Relaxed structures: Ga2Al2GeO8

Films of Ga2Al2GeO8 with (001) faces were cut to different thicknesses. Each has the bulk's composition, and bare surfaces. Indices refer to the conventional cell of the ordered crystal (C2/m). The in-plane lattice was held at the bulk's, and all atoms relaxed.

The (001) surface of Ga2Al2GeO8 (C2/m), 7.6 Å film, relaxed in PBEsol (Quantum ESPRESSO):
13
Lattice="2.955 0 0 -1.4775 5.9672 0 0 0 20.0794" pbc="T T F"
O 1.477 5.47 6.58
O 0 2.657 7.181
Ga 1.477 3.845 7.331
Al 0 0.86 7.678
O 1.477 0.746 8.689
O 1.477 4.432 9.188
Ge 0 5.327 10.04
O 0 0.255 10.892
O 0 3.942 11.39
Al 1.477 3.827 12.402
Ga 0 0.842 12.748
O 1.477 2.03 12.898
O 1.477 5.185 13.499

The (001) surface of Ga2Al2GeO8 (C2/m), 15.2 Å film, relaxed in PBEsol (Quantum ESPRESSO):
26
Lattice="2.955 0 0 -1.4775 5.9672 0 0 0 27.6995" pbc="T T F"
O 1.477 5.466 6.541
O 0 2.702 7.175
Ga 1.477 3.881 7.363
Al 0 0.89 7.591
O 1.477 0.755 8.572
O 1.477 4.457 9.255
Ge 0 5.447 10.022
O 0 0.538 10.666
O 0 4.563 11.66
Ga 0 1.374 12.288
O 1.477 2.411 12.452
Al 1.477 4.24 12.767
O 0 0.036 13.595
O 0 4.011 14.105
Al 0 5.774 14.932
O 1.477 1.636 15.248
Ga 0 2.673 15.412
O 1.477 5.451 16.039
O 0 3.509 17.034
Ge 1.477 4.568 17.678
O 0 5.558 18.444
O 1.477 3.293 19.128
Al 0 3.157 20.109
Ga 1.477 0.167 20.337
O 0 1.345 20.525
O 0 4.548 21.158

The (001) surface of Ga2Al2GeO8 (C2/m), 22.9 Å film, relaxed in PBEsol (Quantum ESPRESSO):
39
Lattice="2.955 0 0 -1.4775 5.9672 0 0 0 35.3197" pbc="T T F"
O 1.477 5.434 6.532
O 0 2.674 7.167
Ga 1.477 3.851 7.358
Al 0 0.86 7.579
O 1.477 0.728 8.558
O 1.477 4.435 9.252
Ge 0 5.43 10.015
O 0 0.529 10.649
O 0 4.563 11.661
Ga 0 1.387 12.258
O 1.477 2.416 12.435
Al 1.477 4.238 12.771
O 0 0.059 13.574
O 0 4.013 14.101
Al 0 5.807 14.89
O 1.477 1.67 15.288
Ga 0 2.725 15.474
O 1.477 5.411 15.961
O 0 3.534 17.14
Ge 1.477 4.687 17.66
O 0 5.84 18.179
O 1.477 3.963 19.359
Ga 1.477 0.682 19.845
O 0 1.737 20.032
Al 0 3.568 20.43
O 0 5.361 21.218
O 1.477 3.349 21.746
Al 1.477 5.137 22.549
O 0 0.991 22.884
Ga 1.477 2.02 23.061
O 0 4.811 23.658
O 1.477 2.878 24.671
Ge 0 3.944 25.304
O 1.477 4.939 26.067
O 0 2.679 26.762
Al 1.477 2.547 27.741
Ga 1.477 5.523 27.962
O 1.477 0.734 28.152
O 1.477 3.94 28.788
